Computed properties of SrIr2P2 (I4/mmm)

SrIr2P2 was built from SrIr2As2 (I4/mmm) by replacing As by P.

Our DFT code relaxed the cell in r2SCAN, with our DFT code's soft PAW datasets, plane waves to 500 eV, Gaussian smearing of 0.1 eV. A copy was also relaxed with the hybrid HSE06 (our DFT code) and PBEsol (our DFT code).

Computing times, on virtual CPUs of a shared AMD EPYC server
Method | k-points | One run
r2SCAN (our DFT code) | 9×9×9 | 34 s on 1 CPU
PBEsol (our DFT code) | 9×9×9 | 27 s on 1 CPU
revTPSS (VASP) | 9×9×9 | not given
TM (VASP) | 9×9×9 | not given
HISS (our DFT code) | 7×7×7 | 35 s on 4 CPUs
HSE06 (our DFT code) | 7×7×7 | 27 s on 4 CPUs
RPA@r2SCAN (VASP) | n/a | not given
One run is the wall time to compute the 5-atom cell from scratch, at fixed geometry with those k-points, plus any analysis of its bands, orbitals and charges, which differs between methods. The RPA's time for a cell covers about twenty starts of its program, on the primitive cell and several k-meshes, which count as one run.

The formation energy's elemental references include orthorhombic P. HSE06 tends to make a metal's bands too wide and its moments too large, so a GGA is often nearer to measurement. The density of states is a broadened average over interpolated bands, and can be 20% or more from the value at the Fermi level itself.

The crystal is tetragonal (I4/mmm). Its primitive cell in POSCAR format:
SrIr2P2
1.0
-3.9434 0 0
0 3.9434 0
1.9717 -1.9717 -6.009
P Sr Ir
2 1 2
Direct
0.6423 0.6423 0.2845
0.3577 0.3577 0.7155
0 0 0
0.75 0.25 0.5
0.25 0.75 0.5

At 0 K, PBEsol finds no imaginary vibration at the zone centre, though the machine-learned potential PET-OMat-S finds a vibration that is very soft or unstable. The RPA's numerical error is about 5 meV per atom in a crystal with a clear gap and 15 in one without, or at times three times that, so it doesn't resolve smaller differences. In RPA@r2SCAN (VASP), at the r2SCAN geometry, this crystal's formation energy from the elements is −0.781 eV/atom.

Formation energy (eV/atom): r2SCAN gives −0.926, HSE06 gives −0.944, PBEsol gives −0.850
Volume per atom (Å³): r2SCAN gives 18.69, HSE06 gives 18.44, PBEsol gives 18.16
Bulk modulus (GPa): r2SCAN gives 111, HSE06 gives 110, PBEsol gives 110
Density of states at E_F (states/eV per atom): r2SCAN gives 0.38, HSE06 gives 0.33, PBEsol gives 0.38
Shear modulus (GPa): r2SCAN gives 37, PBEsol gives 36
Highest phonon at Γ (cm⁻¹): HSE06 gives 438, PBEsol gives 426

It has no band gap in r2SCAN, and the states at the Fermi level are mainly P p and Ir d. It has none in HISS or HSE06 either.